ScBi2SbS6 (P1)

This crystal was derived from ScBi3S6 (R-3) by replacing 33.3% of the Bi by Sb in an ordered pattern.

Our DFT code relaxed the cell in r2SCAN, with our DFT code's soft PAW datasets, plane waves to 500 eV, Gaussian smearing of 0.02 eV. That geometry also served for G0W0@HSE06 (VASP).

Computing times, on virtual CPUs of a shared AMD EPYC server
Method | k-points | One run
r2SCAN (our DFT code) | 3×3×3 | 3.1 min on 2 CPUs
r2SCAN+SOC (our DFT code) | 3×3×3 | 90 s on 6 CPUs
HSE06 (our DFT code) | 2×2×2 | 50 s on 2 CPUs
DD-PBE0 (VASP) | 2×2×2 | not given
G0W0@HSE06 (VASP) | 1×1×1 | not given
evGW@r2SCAN (VASP) | 1×1×1 | not given
One run is the wall time to compute the 20-atom cell from scratch, at fixed geometry with those k-points, plus any analysis of its bands, orbitals and charges, which differs between methods. One run of DD-PBE0 (VASP) leaves out the run for its permittivity.

The G0W0@HSE06 k-mesh misses a band edge, which was reached by a step of 0.41 eV along the r2SCAN bands. Spin-orbit coupling is left out of the properties listed below, though the crystal holds Bi and Sb. The formation energy's elemental references include the S8 molecule.

Triclinic, P1 (No. 1), with a = 8.099 Å, b = 8.126 Å, c = 8.152 Å, α = 94.8°, β = 95.4°, γ = 95.3°
S (0.542, 0.190, 0.435), (0.437, 0.802, 0.564), (0.434, 0.544, 0.190), (0.567, 0.438, 0.799), (0.188, 0.434, 0.549), (0.796, 0.563, 0.436), (0.044, 0.698, 0.913), (0.975, 0.313, 0.085), (0.913, 0.043, 0.690), (0.093, 0.964, 0.308), (0.700, 0.919, 0.041), (0.317, 0.097, 0.979)
Sc (0.003, 0.002, 0.994), (0.491, 0.496, 0.496)
Sb (0.392, 0.941, 0.272), (0.264, 0.392, 0.950)
Bi (0.601, 0.065, 0.750), (0.750, 0.601, 0.057), (0.930, 0.258, 0.395), (0.063, 0.738, 0.598)

At 0 K, r2SCAN finds no imaginary vibration at the zone centre. Its r2SCAN energy of mixing from ScBi3S6 and ScSb3S6 in the R-3 structure is +3 meV/atom.

Method | Band gap (eV) | Formation energy (eV/atom) | Volume per atom (Å³) | Mean static permittivity
r2SCAN | 1.97 | −0.807 | 26.47 | 30.4
G0W0@HSE06 | 2.80 | n/a | n/a | n/a

In r2SCAN the gap is indirect; the valence edge is mainly S p. evGW@r2SCAN tends to overestimate gaps. The self-consistent evGW@r2SCAN in the program VASP gives a band gap of 2.91 eV.